Relaxed structures from a DFT study of Pd on Al's site in Al2O3 (R-3c)

They can include metastable forms and reference structures, such as a clean host or a free molecule. Learned potentials proposed many of the starting structures, and made any amorphous part.

A periodic cell (Al75O114Pd, charge -3), relaxed in r2SCAN:
190
Lattice="7.1392 9.6176 4.3319 11.8987 -1.3739 -4.3319 -4.7595 10.9915 -4.3319" pbc="T T T"
O 8.06 7.719 -7.589
Pd 7.168 9.609 -7.641
O 5.06 9.758 -7.596
O 8.303 11.37 -7.592
Al 7.122 6.971 -6.231
Al 4.858 10.948 -6.238
Al 9.431 10.928 -6.237
O 8.793 4.215 -5.406
O 6.209 5.497 -5.417
O 10.981 5.491 -5.419
O 8.798 6.726 -5.384
O 4.012 6.754 -5.404
O 11.181 8.343 -5.404
O 1.642 8.354 -5.419
O 3.805 9.624 -5.388
O 1.634 10.886 -5.408
O 11.17 10.873 -5.418
O 4.036 12.481 -5.418
O 8.811 12.502 -5.385
O 6.222 13.756 -5.405
O 10.989 13.751 -5.407
O 8.791 15.01 -5.419
O 6.366 8.256 -5.27
O 8.704 9.63 -5.268
O 6.347 10.966 -5.273
Al 7.137 4.141 -4.587
Al 11.897 4.132 -4.575
Al 0.003 8.243 -4.574
Al 2.398 12.356 -4.589
Al 7.145 12.369 -4.551
Al 11.879 12.354 -4.588
Al 9.512 16.483 -4.574
Al 4.752 8.248 -4.55
Al 9.518 8.235 -4.549
Al 7.138 9.617 -4.286
Al 11.879 1.388 -4.08
Al 4.76 5.505 -4.096
Al 9.515 5.495 -4.099
Al -2.374 9.636 -4.073
Al 2.379 9.62 -4.1
Al 11.888 9.615 -4.096
Al 4.766 13.733 -4.096
Al 9.519 13.737 -4.1
Al 11.902 17.843 -4.076
O 7.926 0.09 -3.255
O 10.225 1.282 -3.254
O 7.856 2.885 -3.257
O 12.622 2.918 -3.262
O 5.677 4.125 -3.258
O 3.103 5.387 -3.256
O 12.627 5.406 -3.256
O 0.744 6.972 -3.255
O -1.41 8.223 -3.26
O 12.82 8.239 -3.255
O -1.62 11.118 -3.255
O 12.625 11.098 -3.258
O 0.951 12.362 -3.257
O 3.113 13.628 -3.258
O 12.608 13.603 -3.257
O -1.502 13.702 -3.255
O 14.994 15.05 -3.254
O 5.492 15.227 -3.256
O 8.044 16.478 -3.255
O 12.812 16.455 -3.253
O 10.203 17.719 -3.26
O 10.431 4.13 -3.244
O 7.861 5.394 -3.246
O 5.454 6.95 -3.19
O 10.253 6.97 -3.241
O 3.288 8.244 -3.242
O 8.073 8.242 -3.224
O 0.739 9.511 -3.245
O 5.48 9.495 -3.225
O 10.291 9.492 -3.189
O 3.119 11.102 -3.247
O 7.861 11.115 -3.224
O 5.67 12.41 -3.19
O 10.433 12.356 -3.247
O 7.873 13.64 -3.241
O 10.244 15.213 -3.245
Al 9.509 2.739 -2.405
Al 14.287 2.709 -2.426
Al 4.752 2.759 -2.413
Al -2.421 6.881 -2.427
Al 2.382 6.875 -2.407
Al 7.135 6.894 -2.414
Al 11.892 6.872 -2.406
Al -0.003 11.005 -2.405
Al 4.782 10.982 -2.415
Al 9.498 10.976 -2.415
Al 14.271 10.979 -2.412
Al 2.392 15.113 -2.413
Al 7.14 15.108 -2.406
Al 11.908 15.108 -2.405
Al 9.546 19.263 -2.425
Al 4.756 0.002 -1.93
Al 2.385 4.135 -1.943
Al 7.143 4.137 -1.939
Al 11.904 4.121 -1.933
Al -0.006 8.24 -1.934
Al 9.505 8.249 -1.924
Al 14.264 8.242 -1.942
Al 4.77 8.252 -1.925
Al 2.391 12.354 -1.939
Al 7.14 12.351 -1.925
Al 11.882 12.36 -1.939
Al 16.656 12.363 -1.931
Al 0 16.487 -1.931
Al 4.765 16.477 -1.942
Al 9.516 16.494 -1.933
O 4.053 1.505 -1.097
O 1.47 2.779 -1.148
O 6.235 2.754 -1.093
O -0.732 4.034 -1.088
O 4.05 4.035 -1.115
O 8.789 4.015 -1.088
O 1.654 5.616 -1.091
O 6.418 5.61 -1.081
O 11.172 5.604 -1.089
O 15.91 5.594 -1.088
O 3.831 6.877 -1.079
O 8.601 6.868 -1.076
O 13.347 6.87 -1.09
O 1.646 8.132 -1.089
O 6.412 8.133 -1.062
O 11.166 8.124 -1.079
O 15.896 8.128 -1.146
O 4.026 9.725 -1.076
O 8.787 9.731 -1.062
O 13.518 9.735 -1.114
O 1.462 10.989 -1.088
O 6.216 10.989 -1.062
O 10.969 10.998 -1.082
O 15.708 11.001 -1.096
O 4.028 12.245 -1.082
O 8.788 12.259 -1.076
O 13.535 12.265 -1.093
O 1.646 13.831 -1.093
O 11.165 13.847 -1.088
O 6.418 13.852 -1.079
O 3.847 15.083 -1.116
O 8.597 15.118 -1.089
O 1.653 16.345 -1.097
O 6.413 16.369 -1.09
O 4.047 17.948 -1.146
O 6.236 19.226 -1.089
Al 2.414 1.444 -0.221
Al 4.764 5.505 -0.246
Al 9.523 5.496 -0.248
Al 2.377 9.613 -0.248
Al 7.138 9.618 -0.192
Al 11.887 9.617 -0.246
Al 16.581 9.614 -0.222
Al 4.764 13.73 -0.246
Al 9.515 13.743 -0.249
Al 2.417 17.789 -0.221
Al 4.815 2.763 0.23
Al 2.379 6.865 0.238
Al 7.141 6.875 0.244
Al 11.902 6.872 0.238
Al 4.762 10.986 0.244
Al 9.512 10.991 0.243
Al 14.236 11.031 0.231
Al 2.363 15.051 0.23
Al 7.134 15.117 0.238
O 5.522 4.251 1.066
O 3.303 5.495 1.078
O 8.067 5.489 1.067
O 5.479 6.755 1.071
O 10.258 6.755 1.066
O 3.1 8.347 1.066
O 7.867 8.352 1.092
O 12.627 8.358 1.078
O 5.678 9.619 1.093
O 10.449 9.612 1.068
O 3.099 10.877 1.067
O 7.869 10.882 1.09
O 12.595 10.9 1.067
O 5.49 12.485 1.07
O 10.25 12.486 1.066
O 3.3 13.698 1.066
O 8.057 13.751 1.066
O 5.485 15 1.078
Al 4.754 8.247 1.926
Al 9.518 8.238 1.925
Al 7.145 12.367 1.924
Al 7.14 9.617 2.546
O 6.191 8.16 3.206
O 8.879 9.531 3.194
O 6.351 11.165 3.206

A periodic cell (Al75O114Pd, charge -2, atomic moments summing to 1 μB), relaxed in r2SCAN:
190
Lattice="7.1392 9.6176 4.3319 11.8987 -1.3739 -4.3319 -4.7595 10.9915 -4.3319" pbc="T T T"
O 7.996 7.877 -7.65
O 5.076 9.745 -7.625
O 8.282 11.285 -7.638
Pd 7.13 9.651 -7.036
Al 7.143 6.932 -6.253
Al 4.782 10.967 -6.256
Al 9.47 10.951 -6.238
O 8.795 4.226 -5.409
O 6.214 5.495 -5.419
O 10.983 5.493 -5.42
O 4.015 6.759 -5.406
O 8.808 6.75 -5.403
O 11.19 8.348 -5.399
O 1.64 8.356 -5.418
O 3.808 9.619 -5.391
O 1.633 10.886 -5.403
O 11.187 10.884 -5.416
O 4.026 12.488 -5.417
O 8.801 12.5 -5.401
O 6.219 13.756 -5.409
O 10.988 13.756 -5.406
O 8.791 15.01 -5.42
O 6.335 10.956 -5.305
O 6.396 8.229 -5.247
O 8.753 9.676 -5.192
Al 7.139 4.141 -4.581
Al 11.901 4.132 -4.573
Al 0.006 8.243 -4.572
Al 2.388 12.363 -4.579
Al 7.14 12.374 -4.555
Al 11.893 12.366 -4.581
Al 9.504 16.484 -4.573
Al 4.755 8.244 -4.547
Al 9.54 8.238 -4.532
Al 7.156 9.612 -4.21
Al 11.894 1.394 -4.092
Al 4.762 5.505 -4.093
Al 9.517 5.498 -4.096
Al -2.352 9.622 -4.094
Al 2.38 9.623 -4.095
Al 11.898 9.625 -4.089
Al 4.761 13.739 -4.096
Al 9.52 13.74 -4.098
Al 11.865 17.842 -4.093
O 10.238 1.27 -3.252
O 7.862 2.885 -3.255
O 12.629 2.904 -3.261
O 5.681 4.128 -3.253
O 3.106 5.393 -3.254
O 12.628 5.401 -3.254
O 0.74 6.979 -3.253
O -1.425 8.229 -3.258
O 12.822 8.243 -3.252
O 12.631 11.111 -3.252
O 0.944 12.369 -3.253
O 3.112 13.634 -3.251
O 12.619 13.622 -3.252
O 5.489 15.228 -3.252
O 8.04 16.48 -3.255
O 12.813 16.485 -3.25
O 10.192 17.724 -3.261
O 7.94 0.087 -3.235
O 10.436 4.127 -3.249
O 7.866 5.398 -3.247
O 5.457 6.954 -3.188
O 10.256 6.97 -3.24
O 3.292 8.249 -3.241
O 8.081 8.244 -3.206
O 0.734 9.513 -3.246
O 5.488 9.501 -3.226
O 10.309 9.493 -3.167
O -1.633 11.107 -3.246
O 3.117 11.107 -3.246
O 7.854 11.12 -3.217
O 5.671 12.403 -3.207
O 10.437 12.362 -3.247
O 7.872 13.64 -3.245
O -1.528 13.692 -3.247
O 15.002 15.135 -3.243
O 10.246 15.22 -3.247
Al 9.515 2.741 -2.407
Al 14.291 2.726 -2.42
Al 4.755 2.763 -2.409
Al -2.395 6.877 -2.414
Al 2.383 6.879 -2.406
Al 7.136 6.89 -2.408
Al 11.895 6.872 -2.403
Al -0.001 11.005 -2.401
Al 4.776 10.989 -2.413
Al 9.508 10.981 -2.414
Al 14.275 10.99 -2.409
Al 2.391 15.119 -2.406
Al 7.138 15.111 -2.407
Al 11.908 15.121 -2.404
Al 9.529 19.255 -2.42
Al 4.759 0.007 -1.929
Al 2.39 4.143 -1.943
Al 7.144 4.137 -1.933
Al 11.903 4.123 -1.932
Al 0 8.247 -1.93
Al 14.255 8.249 -1.946
Al 4.768 8.252 -1.921
Al 9.513 8.252 -1.911
Al 2.389 12.365 -1.931
Al 7.14 12.361 -1.924
Al 11.888 12.369 -1.932
Al 16.658 12.366 -1.926
Al 0.002 16.494 -1.928
Al 4.768 16.48 -1.94
Al 9.514 16.494 -1.932
O 15.886 8.136 -1.155
O 4.047 1.502 -1.093
O 1.476 2.785 -1.148
O 6.229 2.757 -1.087
O -0.729 4.023 -1.086
O 4.049 4.035 -1.104
O 8.79 4.018 -1.086
O 1.655 5.619 -1.089
O 6.419 5.614 -1.076
O 11.17 5.606 -1.088
O 15.917 5.607 -1.085
O 3.834 6.879 -1.075
O 8.601 6.872 -1.068
O 13.346 6.871 -1.09
O 1.649 8.136 -1.089
O 6.411 8.136 -1.062
O 11.168 8.126 -1.068
O 4.03 9.732 -1.076
O 8.789 9.737 -1.06
O 13.524 9.74 -1.104
O 1.466 10.995 -1.085
O 6.215 10.997 -1.065
O 10.972 11.004 -1.074
O 15.719 11 -1.092
O 4.031 12.256 -1.078
O 8.789 12.262 -1.075
O 13.542 12.267 -1.087
O 1.654 13.85 -1.086
O 6.415 13.855 -1.078
O 11.167 13.854 -1.086
O 3.845 15.102 -1.096
O 8.596 15.119 -1.089
O 1.655 16.371 -1.089
O 6.414 16.373 -1.087
O 4.049 17.952 -1.14
O 6.226 19.236 -1.085
Al 2.415 1.437 -0.239
Al 4.764 5.51 -0.242
Al 9.523 5.498 -0.245
Al 2.379 9.619 -0.248
Al 7.138 9.624 -0.222
Al 11.889 9.622 -0.242
Al 16.593 9.607 -0.237
Al 4.764 13.739 -0.241
Al 9.517 13.747 -0.248
Al 2.408 17.833 -0.244
Al 4.805 2.77 0.239
Al 2.38 6.871 0.238
Al 7.143 6.876 0.245
Al 11.898 6.874 0.24
Al 4.759 10.995 0.242
Al 9.517 11 0.242
Al 14.242 11.029 0.238
Al 2.375 15.091 0.242
Al 7.138 15.12 0.237
O 5.517 4.258 1.076
O 3.308 5.504 1.082
O 8.066 5.494 1.074
O 5.488 6.772 1.088
O 10.256 6.759 1.072
O 3.101 8.353 1.064
O 7.865 8.361 1.094
O 12.62 8.362 1.083
O 5.682 9.627 1.09
O 10.434 9.62 1.087
O 3.099 10.888 1.067
O 7.868 10.884 1.091
O 12.598 10.9 1.074
O 5.493 12.48 1.088
O 10.252 12.492 1.07
O 3.304 13.723 1.077
O 8.059 13.755 1.067
O 5.489 15.002 1.082
Al 9.515 8.24 1.93
Al 4.748 8.262 1.927
Al 7.153 12.374 1.929
Al 7.139 9.625 2.451
O 6.207 8.24 3.26
O 8.806 9.52 3.26
O 6.398 11.114 3.265

A periodic cell (Al75O114Pd, atomic moments summing to 1 μB), relaxed in r2SCAN:
190
Lattice="7.1392 9.6176 4.3319 11.8987 -1.3739 -4.3319 -4.7595 10.9915 -4.3319" pbc="T T T"
O 7.926 8.032 -7.615
O 5.264 9.745 -7.639
O 8.146 11.109 -7.617
Pd 7.142 9.614 -6.715
Al 7.148 6.836 -6.259
Al 4.714 10.993 -6.29
Al 9.545 10.999 -6.244
O 8.788 4.233 -5.416
O 6.214 5.485 -5.416
O 10.979 5.496 -5.417
O 4.025 6.759 -5.414
O 8.798 6.76 -5.41
O 11.187 8.349 -5.407
O 1.646 8.352 -5.417
O 3.828 9.614 -5.414
O 1.642 10.88 -5.412
O 6.364 10.908 -5.378
O 11.195 10.884 -5.412
O 4.023 12.479 -5.418
O 8.792 12.482 -5.411
O 6.218 13.74 -5.415
O 10.979 13.741 -5.414
O 8.786 15 -5.417
O 6.418 8.275 -5.335
O 8.722 9.669 -5.252
Al 7.139 4.121 -4.571
Al 11.9 4.128 -4.575
Al 0.005 8.238 -4.574
Al 4.736 8.242 -4.555
Al 2.377 12.364 -4.574
Al 7.153 12.388 -4.557
Al 11.905 12.369 -4.572
Al 9.504 16.482 -4.577
Al 9.557 8.224 -4.536
Al 11.881 1.397 -4.108
Al 4.757 5.494 -4.091
Al 9.517 5.489 -4.091
Al -2.346 9.617 -4.109
Al 2.375 9.622 -4.095
Al 11.907 9.621 -4.085
Al 4.758 13.737 -4.095
Al 9.525 13.74 -4.092
Al 11.86 17.846 -4.111
Al 7.17 9.607 -4.047
O 10.239 1.261 -3.25
O 7.863 2.865 -3.252
O 12.626 2.872 -3.256
O 10.438 4.119 -3.251
O 3.107 5.387 -3.251
O 12.627 5.387 -3.252
O 0.733 6.979 -3.252
O -1.446 8.237 -3.254
O 12.82 8.239 -3.25
O 0.731 9.506 -3.25
O 3.111 11.101 -3.251
O 0.927 12.364 -3.25
O 5.683 12.365 -3.251
O 3.109 13.627 -3.251
O 12.627 13.631 -3.251
O 10.246 15.223 -3.251
O 8.049 16.481 -3.252
O 10.215 17.738 -3.259
O 7.997 0.034 -3.246
O 5.679 4.123 -3.249
O 7.866 5.385 -3.248
O 5.483 6.976 -3.238
O 10.251 6.969 -3.241
O 3.299 8.248 -3.247
O 8.075 8.233 -3.216
O 5.494 9.504 -3.242
O 10.282 9.494 -3.203
O -1.651 11.101 -3.237
O 7.866 11.113 -3.228
O 12.63 11.109 -3.249
O 10.442 12.363 -3.249
O -1.619 13.643 -3.243
O 7.872 13.631 -3.247
O 5.486 15.22 -3.249
O 15.009 15.206 -3.247
O 12.821 16.496 -3.243
Al 9.515 2.745 -2.41
Al 14.278 2.749 -2.411
Al 4.755 2.752 -2.407
Al -2.372 6.868 -2.408
Al 2.38 6.87 -2.407
Al 7.139 6.864 -2.396
Al 11.899 6.866 -2.404
Al 0.006 10.991 -2.403
Al 4.761 10.99 -2.406
Al 9.526 10.988 -2.398
Al 14.275 10.991 -2.411
Al 2.382 15.111 -2.408
Al 7.136 15.112 -2.407
Al 11.896 15.116 -2.409
Al 9.504 19.234 -2.414
Al 4.757 0.003 -1.929
Al 2.38 4.128 -1.932
Al 7.139 4.121 -1.926
Al 11.896 4.122 -1.931
Al 0.004 8.243 -1.928
Al 4.761 8.243 -1.917
Al 9.521 8.24 -1.904
Al 14.262 8.244 -1.94
Al 2.382 12.364 -1.928
Al 7.142 12.364 -1.916
Al 11.896 12.368 -1.925
Al 16.654 12.366 -1.929
Al -0.003 16.486 -1.929
Al 4.76 16.483 -1.929
Al 9.513 16.486 -1.932
O 4.035 1.489 -1.084
O 6.217 2.75 -1.083
O 1.46 2.761 -1.103
O -0.733 4.017 -1.088
O 4.032 4.014 -1.086
O 8.789 4.008 -1.084
O 1.65 5.61 -1.087
O 6.411 5.606 -1.081
O 11.166 5.602 -1.084
O 15.918 5.603 -1.088
O 3.838 6.869 -1.085
O 8.597 6.864 -1.071
O 13.348 6.867 -1.087
O 1.652 8.131 -1.09
O 6.41 8.131 -1.075
O 11.168 8.125 -1.073
O 15.898 8.128 -1.126
O 4.031 9.729 -1.084
O 8.788 9.729 -1.073
O 13.536 9.732 -1.092
O 1.464 10.991 -1.084
O 6.216 10.991 -1.079
O 10.975 10.997 -1.076
O 15.722 10.997 -1.091
O 4.033 12.255 -1.087
O 8.791 12.256 -1.078
O 13.544 12.258 -1.083
O 6.409 13.849 -1.085
O 1.656 13.851 -1.084
O 11.167 13.853 -1.085
O 3.838 15.111 -1.085
O 8.595 15.113 -1.087
O 1.648 16.373 -1.085
O 6.41 16.373 -1.085
O 4.033 17.965 -1.096
O 6.221 19.234 -1.085
Al 2.393 1.392 -0.25
Al 16.619 9.613 -0.265
Al 2.374 17.852 -0.259
Al 4.759 5.497 -0.242
Al 9.518 5.491 -0.239
Al 2.379 9.615 -0.246
Al 7.137 9.618 -0.232
Al 11.892 9.617 -0.242
Al 4.759 13.739 -0.243
Al 9.518 13.742 -0.242
Al 4.771 2.753 0.241
Al 2.378 6.869 0.236
Al 7.139 6.868 0.246
Al 11.893 6.867 0.241
Al 4.756 10.992 0.24
Al 9.517 10.995 0.245
Al 14.255 11.005 0.236
Al 2.38 15.107 0.239
Al 7.139 15.113 0.238
O 5.494 4.238 1.081
O 3.301 5.497 1.08
O 8.06 5.492 1.083
O 5.486 6.761 1.085
O 10.246 6.755 1.082
O 3.102 8.351 1.068
O 7.864 8.354 1.089
O 12.615 8.354 1.082
O 5.679 9.62 1.083
O 10.433 9.616 1.086
O 3.102 10.883 1.072
O 7.866 10.88 1.087
O 12.611 10.885 1.08
O 5.488 12.477 1.083
O 10.247 12.481 1.081
O 3.302 13.737 1.079
O 8.059 13.743 1.076
O 5.49 15.001 1.08
Al 4.748 8.249 1.916
Al 9.514 8.24 1.922
Al 7.141 12.368 1.921
Al 7.135 9.62 2.415
O 6.208 8.248 3.255
O 8.79 9.508 3.26
O 6.404 11.104 3.256

A periodic cell (Al31O48Pd, charge +1), relaxed in HSE06:
80
Lattice="-4.7595 -8.2436 0 -9.5189 0 0 -4.7595 -2.7479 -8.6638" pbc="T T T"
Al -14.275 -8.252 -8.426
Al -9.534 -8.224 -8.438
Al -7.15 -4.159 -8.439
Al -11.863 -4.127 -8.438
O -13.361 -9.628 -7.582
O -8.563 -9.561 -7.588
O -15.922 -8.351 -7.583
O -11.169 -8.372 -7.575
O -13.539 -6.772 -7.584
O -8.787 -6.759 -7.582
O -10.967 -5.505 -7.583
O -6.202 -5.499 -7.574
O -13.505 -4.298 -7.585
O -8.79 -4.243 -7.581
O -11.175 -2.634 -7.574
O -6.477 -2.649 -7.589
Al -11.882 -6.876 -6.74
Al -7.142 -6.866 -6.739
Al -9.521 -2.767 -6.739
Pd -4.756 -2.753 -6.651
Al -16.607 -9.584 -6.267
Al -11.953 -9.604 -6.267
Al -14.263 -5.565 -6.267
Al -9.515 -5.504 -6.258
O -14.993 -9.735 -5.41
O -10.29 -9.723 -5.374
O -12.632 -8.132 -5.411
O -7.863 -8.139 -5.412
O -15.2 -6.888 -5.41
O -10.437 -6.877 -5.414
O -12.623 -5.617 -5.412
O -7.864 -5.615 -5.414
O -5.473 -4.064 -5.373
O -10.245 -4.02 -5.415
O -8.059 -2.755 -5.412
O -12.783 -2.723 -5.372
Al -14.274 -8.251 -4.556
Al -9.495 -8.213 -4.552
Al -11.87 -4.167 -4.551
Al -7.179 -4.131 -4.551
Al -11.898 -6.888 -4.088
Al -7.125 -6.874 -4.088
Al -9.522 -2.748 -4.088
Al -4.755 -2.755 -3.981
O -10.966 -8.259 -3.254
O -6.403 -5.382 -3.254
O -11.174 -2.868 -3.253
O -6.211 -8.249 -3.243
O -13.544 -6.99 -3.242
O -8.779 -6.985 -3.247
O -11.167 -5.399 -3.247
O -8.599 -4.125 -3.247
O -3.828 -4.136 -3.238
O -6.413 -2.868 -3.237
O -8.79 -1.268 -3.243
O -4.023 -1.262 -3.238
Al -9.515 -5.503 -2.41
Al -4.755 -5.514 -2.404
Al -7.145 -1.377 -2.404
Al -2.367 -1.376 -2.404
Al -14.274 -8.251 -1.916
Al -9.511 -8.25 -1.915
Al -11.895 -4.134 -1.915
Al -7.138 -4.127 -1.915
O -12.624 -8.364 -1.073
O -7.863 -8.365 -1.081
O -10.239 -6.766 -1.086
O -5.484 -6.767 -1.074
O -12.819 -5.504 -1.081
O -8.061 -5.499 -1.086
O -10.245 -4.247 -1.086
O -5.485 -4.239 -1.083
O -7.864 -2.643 -1.082
O -3.107 -2.648 -1.084
O -10.437 -1.381 -1.073
O -5.675 -1.382 -1.083
Al -11.882 -6.876 -0.264
Al -7.142 -6.867 -0.264
Al -9.52 -2.767 -0.263
Al -4.755 -2.755 -0.235

A periodic cell (Al31O48Pd, net moment 1 μB), relaxed in HSE06:
80
Lattice="-4.7595 -8.2436 0 -9.5189 0 0 -4.7595 -2.7479 -8.6638" pbc="T T T"
Al -14.285 -8.235 -8.426
Al -9.531 -8.227 -8.438
Al -11.867 -4.122 -8.445
Al -7.167 -4.136 -8.441
O -13.409 -9.592 -7.581
O -8.525 -9.521 -7.616
O -11.174 -8.358 -7.586
O -15.913 -8.338 -7.581
O -13.543 -6.765 -7.585
O -8.789 -6.75 -7.587
O -10.973 -5.504 -7.589
O -6.211 -5.487 -7.579
O -13.494 -4.319 -7.617
O -8.813 -4.241 -7.59
O -11.177 -2.636 -7.573
O -6.617 -2.62 -7.641
Al -11.89 -6.874 -6.745
Al -7.138 -6.867 -6.745
Al -9.523 -2.751 -6.741
Pd -4.754 -2.756 -6.713
Al -11.939 -9.617 -6.294
Al -14.265 -5.533 -6.265
Al -9.515 -5.496 -6.264
Al -16.634 -9.609 -6.249
O -14.989 -9.731 -5.408
O -10.284 -9.709 -5.397
O -12.628 -8.131 -5.418
O -7.864 -8.128 -5.416
O -15.197 -6.88 -5.414
O -10.437 -6.871 -5.421
O -12.617 -5.61 -5.413
O -7.863 -5.609 -5.419
O -5.475 -4.082 -5.353
O -10.233 -4.018 -5.41
O -8.06 -2.75 -5.412
O -12.699 -2.701 -5.265
Al -14.272 -8.247 -4.569
Al -9.504 -8.223 -4.569
Al -7.157 -4.125 -4.563
Al -11.861 -4.144 -4.546
Al -11.898 -6.877 -4.098
Al -7.13 -6.871 -4.095
Al -4.726 -2.759 -4.055
Al -9.514 -2.744 -4.089
O -10.976 -8.249 -3.259
O -6.211 -8.246 -3.252
O -8.789 -6.975 -3.262
O -11.16 -5.392 -3.253
O -8.59 -4.124 -3.253
O -6.398 -2.865 -3.252
O -13.544 -6.985 -3.249
O -6.407 -5.39 -3.244
O -3.822 -4.132 -3.229
O -11.138 -2.867 -3.208
O -8.785 -1.26 -3.247
O -4.038 -1.254 -3.246
Al -9.514 -5.499 -2.411
Al -4.75 -5.505 -2.406
Al -7.139 -1.383 -2.415
Al -2.378 -1.369 -2.413
Al -14.276 -8.245 -1.918
Al -9.527 -8.245 -1.937
Al -11.894 -4.119 -1.919
Al -7.134 -4.128 -1.929
O -12.623 -8.359 -1.08
O -7.89 -8.359 -1.126
O -10.251 -6.759 -1.097
O -5.487 -6.762 -1.079
O -12.815 -5.49 -1.098
O -8.066 -5.497 -1.092
O -10.244 -4.24 -1.083
O -5.487 -4.236 -1.085
O -7.864 -2.645 -1.102
O -3.113 -2.637 -1.083
O -10.444 -1.366 -1.074
O -5.682 -1.378 -1.09
Al -11.89 -6.86 -0.252
Al -7.165 -6.881 -0.267
Al -9.519 -2.752 -0.261
Al -4.762 -2.752 -0.24

A periodic cell (Al31O48Pd, charge -1, net moment 2 μB), relaxed in HSE06:
80
Lattice="-4.7595 -8.2436 0 -9.5189 0 0 -4.7595 -2.7479 -8.6638" pbc="T T T"
Al -14.276 -8.245 -8.42
Al -9.518 -8.222 -8.435
Al -11.876 -4.133 -8.435
Al -7.156 -4.135 -8.435
O -13.404 -9.595 -7.576
O -8.47 -9.438 -7.643
O -11.164 -8.357 -7.578
O -15.88 -8.323 -7.576
O -13.543 -6.815 -7.577
O -8.78 -6.735 -7.591
O -10.959 -5.515 -7.591
O -6.214 -5.493 -7.58
O -13.452 -4.433 -7.642
O -8.81 -4.238 -7.591
O -11.172 -2.638 -7.579
O -6.627 -2.619 -7.643
Pd -4.757 -2.749 -6.796
Al -11.9 -6.875 -6.743
Al -7.13 -6.872 -6.744
Al -9.519 -2.744 -6.745
Al -16.661 -9.612 -6.265
Al -11.899 -9.628 -6.265
Al -14.268 -5.496 -6.265
Al -9.517 -5.497 -6.265
O -14.998 -9.731 -5.412
O -12.63 -8.13 -5.412
O -7.864 -8.125 -5.408
O -15.201 -6.878 -5.412
O -10.439 -6.865 -5.415
O -12.618 -5.615 -5.408
O -7.871 -5.614 -5.415
O -10.24 -4.015 -5.416
O -8.069 -2.753 -5.407
O -10.336 -9.663 -5.296
O -5.499 -4.125 -5.297
O -12.714 -2.705 -5.296
Al -14.276 -8.245 -4.578
Al -9.517 -8.227 -4.561
Al -11.879 -4.132 -4.561
Al -7.152 -4.134 -4.562
Al -11.9 -6.87 -4.096
Al -7.135 -6.875 -4.095
Al -9.515 -2.747 -4.095
Al -4.757 -2.749 -4.132
O -6.211 -8.247 -3.25
O -13.55 -6.984 -3.25
O -8.795 -6.974 -3.258
O -11.158 -5.382 -3.258
O -8.596 -4.132 -3.258
O -8.788 -1.259 -3.251
O -10.989 -8.22 -3.214
O -6.423 -5.409 -3.214
O -3.821 -4.113 -3.241
O -11.139 -2.859 -3.213
O -6.406 -2.877 -3.241
O -4.044 -1.256 -3.241
Al -9.517 -5.497 -2.406
Al -4.744 -5.492 -2.417
Al -7.139 -1.39 -2.417
Al -2.389 -1.366 -2.416
Al -14.276 -8.245 -1.912
Al -9.532 -8.248 -1.934
Al -11.89 -4.109 -1.934
Al -7.127 -4.135 -1.933
O -12.628 -8.362 -1.073
O -7.89 -8.357 -1.13
O -10.25 -6.756 -1.09
O -5.481 -6.761 -1.074
O -12.807 -5.476 -1.13
O -8.061 -5.504 -1.089
O -10.238 -4.234 -1.089
O -5.478 -4.238 -1.083
O -7.854 -2.659 -1.131
O -3.108 -2.632 -1.082
O -10.441 -1.371 -1.074
O -5.685 -1.381 -1.082
Al -7.161 -6.884 -0.251
Al -11.895 -6.843 -0.251
Al -9.492 -2.764 -0.25
Al -4.757 -2.749 -0.24

A periodic cell (Al31O48Pd, charge -2, net moment 1 μB), relaxed in HSE06:
80
Lattice="-4.7595 -8.2436 0 -9.5189 0 0 -4.7595 -2.7479 -8.6638" pbc="T T T"
Al -14.274 -8.227 -8.421
Al -9.517 -8.231 -8.427
Al -11.87 -4.126 -8.431
Al -7.169 -4.145 -8.428
O -13.42 -4.477 -7.655
O -13.448 -9.563 -7.569
O -8.392 -9.351 -7.643
O -11.168 -8.362 -7.58
O -15.851 -8.299 -7.582
O -13.535 -6.814 -7.579
O -8.778 -6.732 -7.587
O -10.963 -5.525 -7.59
O -6.214 -5.493 -7.579
O -8.837 -4.247 -7.588
O -11.165 -2.639 -7.575
O -6.803 -2.631 -7.629
Pd -4.769 -2.725 -7.018
Al -11.909 -6.883 -6.741
Al -7.117 -6.885 -6.742
Al -9.515 -2.728 -6.74
Al -11.878 -9.648 -6.261
Al -9.516 -5.497 -6.265
Al -14.268 -5.446 -6.26
Al -16.703 -9.656 -6.245
O -15.004 -9.731 -5.401
O -12.627 -8.137 -5.405
O -7.859 -8.12 -5.402
O -15.193 -6.871 -5.406
O -10.438 -6.866 -5.415
O -12.611 -5.619 -5.403
O -7.87 -5.612 -5.413
O -10.236 -4.022 -5.405
O -8.078 -2.752 -5.39
O -10.323 -9.658 -5.313
O -5.501 -4.144 -5.261
O -12.661 -2.695 -5.203
Al -14.279 -8.246 -4.579
Al -9.518 -8.24 -4.567
Al -7.139 -4.132 -4.558
Al -11.875 -4.133 -4.545
Al -4.741 -2.758 -4.226
Al -11.903 -6.875 -4.097
Al -7.132 -6.875 -4.098
Al -9.514 -2.744 -4.09
O -8.797 -6.971 -3.266
O -11.152 -5.388 -3.259
O -8.595 -4.138 -3.258
O -10.995 -8.221 -3.214
O -6.211 -8.248 -3.246
O -13.551 -6.984 -3.244
O -6.427 -5.423 -3.195
O -3.817 -4.119 -3.231
O -11.11 -2.864 -3.172
O -6.4 -2.875 -3.248
O -8.787 -1.256 -3.242
O -4.052 -1.254 -3.243
Al -9.513 -5.5 -2.407
Al -4.74 -5.487 -2.414
Al -7.134 -1.398 -2.418
Al -2.397 -1.369 -2.42
Al -9.537 -8.253 -1.949
Al -14.275 -8.245 -1.896
Al -11.891 -4.104 -1.935
Al -7.122 -4.138 -1.942
O -7.902 -8.356 -1.154
O -12.619 -8.355 -1.069
O -10.245 -6.756 -1.103
O -5.487 -6.765 -1.06
O -12.8 -5.474 -1.142
O -8.063 -5.502 -1.092
O -10.235 -4.237 -1.091
O -5.481 -4.24 -1.078
O -7.853 -2.665 -1.146
O -3.115 -2.634 -1.076
O -10.445 -1.369 -1.064
O -5.684 -1.383 -1.082
Al -7.19 -6.894 -0.24
Al -11.873 -6.822 -0.242
Al -9.486 -2.768 -0.248
Al -4.764 -2.755 -0.233
